Relaxed structures from a DFT study of Sn on P's site in GaP (F-43m)

They can include metastable forms, forms that only their symmetry keeps from distorting, and reference structures, such as a clean host or a free molecule. Many lattices were held, and may come from another functional.

A supercell with the defect (32 Ga, 31 P and 1 Sn atoms, charge -1), relaxed in r2SCAN:
64
Lattice="0 10.9335 0 -10.9335 0 0 0 0 10.9335" pbc="T T T"
Ga -5.473 0 0.002
Ga -2.728 2.732 0.002
Ga -5.451 5.483 0.004
Ga 0 5.46 0.002
Ga -8.202 8.205 0.002
Ga -2.751 8.183 0.004
Sn -9.566 1.367 1.366
P -4.099 1.367 1.366
P -6.797 4.136 1.356
P -1.401 4.136 1.376
P -9.566 6.834 1.366
P -4.099 6.834 1.366
P -6.797 9.532 1.376
P -1.401 9.532 1.356
Ga -2.728 0 2.733
Ga -5.473 2.732 2.733
Ga -8.202 5.46 2.733
Ga -2.751 5.483 2.73
Ga -5.451 8.183 2.731
Ga 0 8.205 2.733
Ga -0.074 2.806 2.807
Ga -8.127 10.859 2.807
P -6.797 1.358 4.135
P -1.401 1.377 4.135
P -9.576 4.136 4.135
P -4.1 4.102 4.1
P -6.832 6.833 4.1
P -1.367 6.835 4.1
P -9.556 9.532 4.135
P -4.099 9.566 4.1
Ga -5.451 0.003 5.484
Ga 0 0 5.461
Ga -8.202 2.732 5.461
Ga -2.751 2.729 5.484
Ga -10.931 5.483 5.484
Ga -5.47 5.464 5.465
Ga -8.204 8.183 5.484
Ga -2.732 8.202 5.465
P -9.566 1.367 6.833
P -4.099 1.367 6.833
P -6.832 4.102 6.832
P -1.367 4.102 6.834
P -9.566 6.834 6.833
P -4.099 6.834 6.833
P -6.832 9.566 6.834
P -1.367 9.566 6.832
Ga -8.202 0 8.207
Ga -2.751 0.003 8.184
Ga -5.451 2.729 8.184
Ga 0 2.732 8.207
Ga -8.204 5.483 8.184
Ga -2.732 5.464 8.203
Ga -10.931 8.183 8.184
Ga -5.47 8.202 8.203
P -6.797 1.377 9.531
P -1.402 1.358 9.531
P -9.556 4.136 9.531
P -9.576 9.532 9.531
P -4.099 4.102 9.565
P -6.832 6.835 9.565
P -1.367 6.833 9.565
P -4.1 9.566 9.565
Ga -8.128 2.806 10.861
Ga -0.074 10.859 10.861

A supercell with the defect (108 Ga, 107 P and 1 Sn atoms, charge -1), relaxed in r2SCAN:
216
Lattice="0 16.4002 0 -16.4002 0 0 0 0 16.4002" pbc="T T T"
Ga -10.943 0.001 0.002
Ga -5.464 -0.001 -0.001
Ga -8.203 2.734 0
Ga -2.725 2.732 0.002
Ga -10.906 5.494 0.006
Ga 0.001 5.458 0.002
Ga -13.666 8.197 0
Ga -8.192 8.208 -0.001
Ga -0.001 10.936 -0.001
Ga -2.762 13.639 0.006
Ga -13.668 13.675 0.002
Sn -15.035 1.365 1.368
P -9.568 1.366 1.367
P -4.099 1.367 1.366
P -12.259 4.141 1.356
P -6.834 4.101 1.367
P -1.41 4.143 1.379
P -15.034 6.832 1.367
P -9.545 6.855 1.37
P -4.123 6.856 1.363
P -12.3 9.567 1.367
P -6.834 9.567 1.366
P -1.367 9.567 1.367
P -15.033 12.301 1.366
P -9.544 12.278 1.363
P -4.122 12.278 1.37
P -12.257 14.99 1.379
P -6.833 15.033 1.367
P -1.408 14.992 1.354
Ga -8.203 -0.001 2.734
Ga -2.723 0.003 2.731
Ga -10.943 2.731 2.732
Ga -5.464 2.734 2.734
Ga -13.669 5.458 2.732
Ga -8.199 5.468 2.736
Ga -2.763 5.496 2.728
Ga -10.932 8.202 2.736
Ga -5.476 8.209 2.736
Ga -0.001 8.198 2.734
Ga -13.666 10.936 2.734
Ga -8.191 10.925 2.736
Ga -2.734 10.932 2.735
Ga -10.904 13.638 2.728
Ga -16.398 13.677 2.731
Ga -5.468 13.666 2.735
Ga -0.078 2.814 2.811
Ga -13.586 16.322 2.811
P -12.257 1.355 4.144
P -6.833 1.367 4.101
P -1.408 1.379 4.141
P -15.045 4.143 4.144
P -9.566 4.099 4.1
P -4.104 4.105 4.105
P -12.301 6.834 4.1
P -6.834 6.836 4.103
P -1.371 6.838 4.105
P -15.033 9.567 4.101
P -9.564 9.567 4.103
P -4.102 9.568 4.103
P -12.295 12.296 4.105
P -6.833 12.298 4.103
P -1.365 12.3 4.099
P -15.021 14.992 4.141
P -9.562 15.029 4.105
P -4.1 15.035 4.099
Ga -16.398 0.003 5.456
Ga -10.904 0.005 5.496
Ga -13.668 2.732 5.458
Ga -8.198 2.736 5.468
Ga -2.762 2.727 5.495
Ga -16.395 5.496 5.496
Ga -10.935 5.465 5.465
Ga -5.468 5.468 5.468
Ga -13.665 8.202 5.468
Ga -8.201 8.199 5.468
Ga -2.735 8.202 5.468
Ga -10.932 10.932 5.468
Ga -5.466 10.935 5.468
Ga -0.002 10.932 5.467
Ga -13.673 13.639 5.495
Ga -8.198 13.666 5.468
Ga -2.731 13.669 5.465
Ga -5.468 16.398 5.467
P -15.033 1.367 6.832
P -12.301 4.1 6.835
P -6.834 4.103 6.836
P -1.371 4.105 6.838
P -9.567 6.833 6.833
P -4.101 6.835 6.834
P -12.297 9.567 6.836
P -6.833 9.567 6.834
P -1.37 9.568 6.835
P -9.565 12.299 6.834
P -4.099 12.301 6.833
P -12.295 15.029 6.838
P -6.833 15.031 6.835
P -1.365 15.035 6.833
P -9.544 1.37 6.856
P -4.122 1.364 6.855
P -15.03 6.856 6.856
P -15.036 12.278 6.855
Ga -13.666 -0.001 8.197
Ga -10.932 2.736 8.202
Ga -5.475 2.735 8.209
Ga -0.001 2.734 8.197
Ga -13.665 5.468 8.202
Ga -8.201 5.468 8.2
Ga -2.735 5.468 8.202
Ga -10.932 8.199 8.2
Ga -5.467 8.2 8.2
Ga -0.002 8.209 8.209
Ga -13.665 10.925 8.209
Ga -8.2 10.933 8.2
Ga -2.735 10.935 8.199
Ga -10.932 13.666 8.202
Ga -5.466 13.665 8.199
Ga -0.002 13.666 8.201
Ga -8.191 16.398 8.209
Ga -2.734 16.398 8.201
P -12.3 1.367 9.567
P -6.834 1.367 9.567
P -1.367 1.367 9.567
P -15.034 4.101 9.567
P -9.565 4.103 9.567
P -4.102 4.103 9.567
P -12.297 6.836 9.567
P -6.833 6.834 9.567
P -1.37 6.836 9.567
P -15.033 9.567 9.567
P -9.566 9.567 9.567
P -4.101 9.567 9.567
P -12.297 12.298 9.567
P -6.833 12.299 9.567
P -1.37 12.298 9.566
P -15.033 15.033 9.567
P -9.564 15.03 9.567
P -4.102 15.031 9.566
Ga -0.001 -0.001 10.936
Ga -13.666 2.734 10.937
Ga -8.192 2.735 10.925
Ga -2.735 2.736 10.932
Ga -10.933 5.467 10.933
Ga -5.466 5.468 10.934
Ga -0.002 5.468 10.932
Ga -13.665 8.208 10.925
Ga -8.2 8.2 10.934
Ga -2.735 8.199 10.934
Ga -10.932 10.934 10.934
Ga -5.467 10.933 10.933
Ga -0.002 10.925 10.924
Ga -13.665 13.666 10.932
Ga -8.201 13.665 10.934
Ga -2.735 13.666 10.932
Ga -10.932 16.398 10.932
Ga -5.476 16.398 10.924
P -15.034 1.366 12.301
P -9.545 1.363 12.279
P -4.123 1.37 12.278
P -12.296 4.104 12.297
P -6.834 4.103 12.298
P -1.366 4.099 12.299
P -9.566 6.834 12.299
P -4.1 6.833 12.3
P -15.037 6.855 12.279
P -12.297 9.567 12.298
P -6.833 9.567 12.299
P -1.37 9.567 12.298
P -15.03 12.278 12.278
P -9.567 12.3 12.3
P -4.101 12.299 12.299
P -12.301 15.034 12.299
P -6.834 15.03 12.298
P -1.371 15.029 12.295
Ga -2.763 0.005 13.637
Ga -10.906 2.727 13.639
Ga -13.673 5.494 13.639
Ga -16.395 13.638 13.637
Ga -13.669 0.001 13.676
Ga -5.469 2.736 13.666
Ga 0.001 2.731 13.676
Ga -8.199 5.467 13.666
Ga -2.732 5.465 13.668
Ga -10.933 8.201 13.666
Ga -5.466 8.199 13.665
Ga -0.002 8.202 13.666
Ga -13.665 10.931 13.666
Ga -8.201 10.934 13.665
Ga -2.735 10.932 13.666
Ga -10.935 13.668 13.668
Ga -5.468 13.666 13.666
Ga -8.199 16.398 13.666
P -12.259 1.378 14.992
P -6.834 1.367 15.033
P -1.41 1.355 14.99
P -15.023 4.141 14.992
P -9.563 4.104 15.029
P -4.101 4.1 15.034
P -12.296 6.837 15.029
P -6.834 6.836 15.03
P -1.366 6.834 15.034
P -15.034 9.567 15.033
P -9.565 9.567 15.03
P -4.102 9.567 15.03
P -12.301 12.299 15.034
P -6.834 12.298 15.03
P -1.371 12.296 15.029
P -15.045 14.99 14.99
P -9.566 15.034 15.034
P -4.104 15.029 15.029
Ga -13.59 2.81 16.323
Ga -0.078 16.322 16.32
Ga -5.469 5.468 16.398
Ga -2.735 8.202 16.398
Ga -10.932 10.931 16.398
Ga -5.475 10.925 16.398
Ga -8.198 13.666 16.398

A supercell with the defect (32 Ga, 31 P and 1 Sn atoms, charge -1), relaxed in HSE06 with r2SCAN's correction to the forces for the k-mesh:
64
Lattice="0 10.9251 0 -10.9251 0 0 0 0 10.9251" pbc="T T T"
Ga -5.469 0.001 0.002
Ga -2.725 2.73 0.002
Ga -5.446 5.479 0.003
Ga 0.001 5.456 0.002
Ga -8.195 8.2 0.002
Ga -2.749 8.176 0.003
Sn -9.559 1.366 1.365
P -4.096 1.366 1.365
P -6.792 4.133 1.356
P -1.401 4.133 1.375
P -9.559 6.829 1.365
P -4.096 6.829 1.366
P -6.792 9.525 1.375
P -1.401 9.524 1.356
Ga -2.726 0.001 2.731
Ga -5.469 2.73 2.73
Ga -8.196 5.456 2.73
Ga -2.748 5.479 2.729
Ga -5.446 8.177 2.729
Ga 0.001 8.199 2.731
Ga -0.075 2.804 2.806
Ga -8.12 10.85 2.806
P -6.792 1.356 4.132
P -1.401 1.375 4.132
P -9.569 4.133 4.132
P -4.098 4.098 4.097
P -6.827 6.827 4.097
P -1.366 6.83 4.097
P -9.55 9.524 4.133
P -4.096 9.559 4.097
Ga -5.446 0.003 5.48
Ga 0.001 0.001 5.457
Ga -8.195 2.73 5.457
Ga -2.749 2.728 5.48
Ga -10.923 5.479 5.48
Ga -5.465 5.46 5.461
Ga -8.197 8.176 5.48
Ga -2.729 8.196 5.461
P -9.559 1.366 6.828
P -4.096 1.366 6.828
P -6.827 4.098 6.826
P -1.366 4.098 6.829
P -9.559 6.829 6.828
P -4.096 6.829 6.828
P -6.827 9.559 6.829
P -1.366 9.559 6.827
Ga -8.196 0.001 8.2
Ga -2.748 0.003 8.178
Ga -5.446 2.728 8.177
Ga 0.001 2.73 8.2
Ga -8.197 5.479 8.177
Ga -2.729 5.46 8.196
Ga -10.923 8.177 8.178
Ga -5.465 8.196 8.196
P -6.792 1.376 9.523
P -1.401 1.356 9.523
P -9.55 4.133 9.523
P -9.569 9.525 9.524
P -4.095 4.098 9.558
P -6.827 6.83 9.558
P -1.366 6.827 9.558
P -4.098 9.559 9.558
Ga -8.12 2.805 10.851
Ga -0.075 10.85 10.852

A supercell with the defect (32 Ga, 31 P and 1 Sn atoms, charge -1), relaxed in PBEsol with r2SCAN's correction to the forces for the k-mesh:
64
Lattice="0 10.9486 0 -10.9486 0 0 0 0 10.9486" pbc="T T T"
Ga -5.482 0 0.002
Ga -2.732 2.735 0.002
Ga -5.459 5.49 0.004
Ga 0 5.467 0.002
Ga -8.213 8.217 0.002
Ga -2.755 8.194 0.004
Sn -9.58 1.368 1.369
P -4.105 1.369 1.368
P -6.808 4.14 1.358
P -1.403 4.141 1.378
P -9.579 6.843 1.368
P -4.105 6.843 1.367
P -6.807 9.546 1.378
P -1.402 9.547 1.358
Ga -2.73 0.001 2.736
Ga -5.482 2.735 2.737
Ga -8.213 5.467 2.737
Ga -2.755 5.491 2.735
Ga -5.457 8.194 2.735
Ga 0.001 8.218 2.736
Ga -0.074 2.81 2.811
Ga -8.138 10.875 2.811
P -6.807 1.359 4.14
P -1.402 1.379 4.139
P -9.589 4.141 4.14
P -4.106 4.107 4.106
P -6.842 6.843 4.106
P -1.368 6.845 4.105
P -9.569 9.547 4.139
P -4.103 9.581 4.105
Ga -5.457 0.002 5.492
Ga 0.001 0.001 5.468
Ga -8.213 2.735 5.469
Ga -2.755 2.734 5.492
Ga -10.947 5.491 5.492
Ga -5.477 5.471 5.473
Ga -8.215 8.194 5.492
Ga -2.735 8.214 5.472
P -9.579 1.369 6.842
P -4.105 1.37 6.843
P -6.842 4.107 6.842
P -1.368 4.107 6.843
P -9.579 6.843 6.843
P -4.105 6.844 6.842
P -6.842 9.58 6.843
P -1.368 9.581 6.841
Ga -8.213 0 8.219
Ga -2.755 0.002 8.194
Ga -5.459 2.734 8.196
Ga 0 2.735 8.219
Ga -8.215 5.49 8.196
Ga -2.736 5.471 8.214
Ga -10.947 8.194 8.194
Ga -5.477 8.213 8.214
P -6.808 1.379 9.545
P -1.403 1.359 9.544
P -9.57 4.14 9.545
P -9.589 9.546 9.544
P -4.105 4.107 9.579
P -6.842 6.844 9.579
P -1.368 6.843 9.579
P -4.106 9.58 9.579
Ga -8.14 2.809 10.877
Ga -0.074 10.875 10.875
